Relaxed structures: BaTaO3

In BaTaO3, every Ta atom was replaced by Ti, Zr or Pb. Each began in the structure of BaTaO3, and the atoms and the lattice relaxed within its symmetry.

BaTaO3 (Pm-3m), relaxed in WC (Quantum ESPRESSO):
{"group": "Pm-3m", "cell": {"a": 4.071}, "sites": [["Ba", "1a", 0, 0, 0], ["O", "3c", 0, 0.5, 0.5], ["Ta", "1b", 0.5, 0.5, 0.5]]}

BaTiO3 (Pm-3m), unstable to distortion according to a learned potential, relaxed in WC (Quantum ESPRESSO):
{"group": "Pm-3m", "cell": {"a": 3.971}, "sites": [["Ba", "1a", 0, 0, 0], ["O", "3c", 0, 0.5, 0.5], ["Ti", "1b", 0.5, 0.5, 0.5]]}

BaZrO3 (Pm-3m), relaxed in PBE (CP2K):
{"group": "Pm-3m", "cell": {"a": 4.249}, "sites": [["Ba", "1a", 0, 0, 0], ["O", "3c", 0, 0.5, 0.5], ["Zr", "1b", 0.5, 0.5, 0.5]]}

BaPbO3 (Pm-3m), unstable to distortion according to a learned potential, relaxed in WC (Quantum ESPRESSO):
{"group": "Pm-3m", "cell": {"a": 4.272}, "sites": [["Ba", "1a", 0, 0, 0], ["O", "3c", 0, 0.5, 0.5], ["Pb", "1b", 0.5, 0.5, 0.5]]}

BaPbO3 (Pm-3m), unstable to distortion according to a learned potential, relaxed in PBE (CP2K):
{"group": "Pm-3m", "cell": {"a": 4.396}, "sites": [["Ba", "1a", 0, 0, 0], ["O", "3c", 0, 0.5, 0.5], ["Pb", "1b", 0.5, 0.5, 0.5]]}

BaTiO3 (Pm-3m), held on the lattice of BaTaO3, relaxed in PBEsol (VASP):
{"group": "Pm-3m", "cell": {"a": 4.073}, "sites": [["Ba", "1a", 0, 0, 0], ["O", "3c", 0, 0.5, 0.5], ["Ti", "1b", 0.5, 0.5, 0.5]]}

BaTiO3 (Pm-3m), held on the lattice of BaTaO3, relaxed in WC (Quantum ESPRESSO):
{"group": "Pm-3m", "cell": {"a": 4.071}, "sites": [["Ba", "1a", 0, 0, 0], ["O", "3c", 0, 0.5, 0.5], ["Ti", "1b", 0.5, 0.5, 0.5]]}
